Nb2Ge3 (I4/mmm)

This crystal was modelled from W2Ge3 (I4/mmm; itself made from Ru2Al3 by substitution) by replacing W by Nb.

Method
The geometry is from r2SCAN (500 eV cutoff) under symmetry constraints. Values from the hybrid HSE06 follow a separate relaxation.

Computing times, on virtual CPUs of a shared AMD EPYC server
Method | k-points | One run
r2SCAN | 11×11×11 | 58 s on 1 CPU
r2SCAN+SOC | 11×11×11 | 1.7 min on 1 CPU
HSE06 | 9×9×9 | 35 s on 6 CPUs
PBEsol+DMFT (w2dynamics) | 12×12×12 | not given
One run is the wall time to compute the 5-atom cell from scratch, at fixed geometry with those k-points, plus any analysis of its bands, orbitals and charges, which differs between methods. DMFT's k-points and times are for primitive cells, which can have fewer atoms, and one run covers its bands and all the iterations of its loop.

The plasma energy is the unscreened one, from the bands' slopes on the Fermi surface, which was sampled on a fine grid of its own, and not on the k-mesh. It is not the plasmon's energy, which is shifted by transitions between bands. Among metals that have been measured, Drude fits to optical data mostly come within 10% of such values for simple and noble metals. They are up to about 40% lower for transition metals and their compounds, and lower still for strongly correlated ones. The mean over directions is a root mean square, and can be far from the value in any one direction: here the values in the basal plane and along c differ by a factor of up to 1.6. The resistivity is only the part that phonons cause in a perfect, ordered crystal, by the Boltzmann equation with harmonic phonons and no thermal expansion. In tests, half of 74 compounds measured 1.1 to 2 times r2SCAN's value, or 1.2 to 2.1 times PBEsol's, in part from their defects. A quarter measured more, carbides often several times as much, and a few about a third less than was computed. The mean over directions is the inverse of the mean conductivity, and is near a polycrystal's value. HSE06 tends to make a metal's bands too wide and its moments too large, so a GGA is often nearer to measurement.

Properties
Formation energy (eV/atom): r2SCAN gives −0.170, HSE06 gives −0.227
Volume per atom (Å³): r2SCAN gives 16.44, HSE06 gives 16.29
Resistivity from phonons at 300 K (mean over directions), in μΩ cm: r2SCAN gives 47.2
Drude plasma energy (mean over directions), in eV: r2SCAN gives 3.84

It has no band gap in r2SCAN, and the states at the Fermi level are mainly Nb d. It has none in HSE06 either. Dynamical mean-field theory (PBEsol+DMFT in w2dynamics; U = 3 eV and J = 0.48 eV on Nb d) describes the paramagnet at 600 K. Such results depend on U and J. The paramagnet is a Fermi liquid. It has a mass enhancement of 1.1 and no large unscreened d moment.

Stability
At 0 K, r2SCAN finds no imaginary vibration in a supercell of 320 atoms.

Structure
data_Nb2Ge3
_symmetry_space_group_name_H-M 'I4/mmm'
_symmetry_Int_Tables_number 139
_cell_length_a 3.381
_cell_length_b 3.381
_cell_length_c 14.382
_cell_angle_alpha 90
_cell_angle_beta 90
_cell_angle_gamma 90
loop_
_atom_site_label
_atom_site_fract_x
_atom_site_fract_y
_atom_site_fract_z
Ge1 0 0 0
Ge2 0 0 0.1981
Nb1 0 0 0.3983